Crystal record: SrLaSn4 (P2/m)

SrLaSn4 was built from BaSi2 (P-3m1) by replacing 50% of the Ba by Sr in an ordered pattern, then replacing Si by Sn, then replacing Ba by La.

Method
The geometry is from r2SCAN (VASP, 520 eV cutoff) under symmetry constraints. Single-point runs followed with the hybrid HSE06 (VASP). Values from PBEsol (VASP) and the machine-learned potential MACE-MPA-0 follow a separate relaxation.

Computing times, on virtual CPUs of a shared Intel Xeon server
Method | k-points | One run
r2SCAN (VASP) | 6×8×4 | not given
r2SCAN (GPAW) | 6×8×4 | 3.6 min on 8 CPUs
PBEsol (VASP) | 6×8×4 | not given
SCAN (VASP) | 6×8×4 | not given
HSE06 (VASP) | 6×8×4 | not given
MACE-MPA-0 | n/a | under 1 s on 1 CPU
One run is the wall time to compute the 6-atom cell from scratch, at fixed geometry with those k-points, plus any analysis of its bands, orbitals and charges, which differs between methods. HSE06 (VASP) takes its exact exchange from every second k-point along each axis.

HSE06 tends to make a metal's bands too wide and its moments too large, so a GGA is often nearer to measurement. The density of states is a broadened average over interpolated bands, and can be 20% or more from the value at the Fermi level itself.

Structure
The crystal is monoclinic (P2/m). Its primitive cell in POSCAR format:
SrLaSn4
1.0
0 -0.0021 4.8924
-4.7377 0 0
0 -8.2345 0.0187
Sn Sr La
4 1 1
Direct
0.3846 0 0.6618
0.4042 0.5 0.1716
0.5958 0.5 0.8284
0.6154 0 0.3382
0 0 0
0 0.5 0.5

Stability
At 0 K, local-orbital WC in the program SIESTA finds a vibration that is very soft or unstable.

Properties
Formation energy (eV/atom): r2SCAN gives −0.565, PBEsol gives −0.543, MACE-MPA-0 gives −0.516
Volume per atom (Å³): r2SCAN gives 31.81, PBEsol gives 30.36, MACE-MPA-0 gives 31.52
Bulk modulus (GPa): MACE-MPA-0 gives 42
Density of states at E_F (states/eV per atom): r2SCAN gives 0.47, HSE06 gives 0.38, PBEsol gives 0.51
Highest phonon at Γ (cm⁻¹): MACE-MPA-0 gives 140

It has no band gap in r2SCAN. It has none in HSE06 either. With 9×10×6 k-points in place of 6×8×4, r2SCAN gives a density of states at E_F of 0.51 states/eV per atom.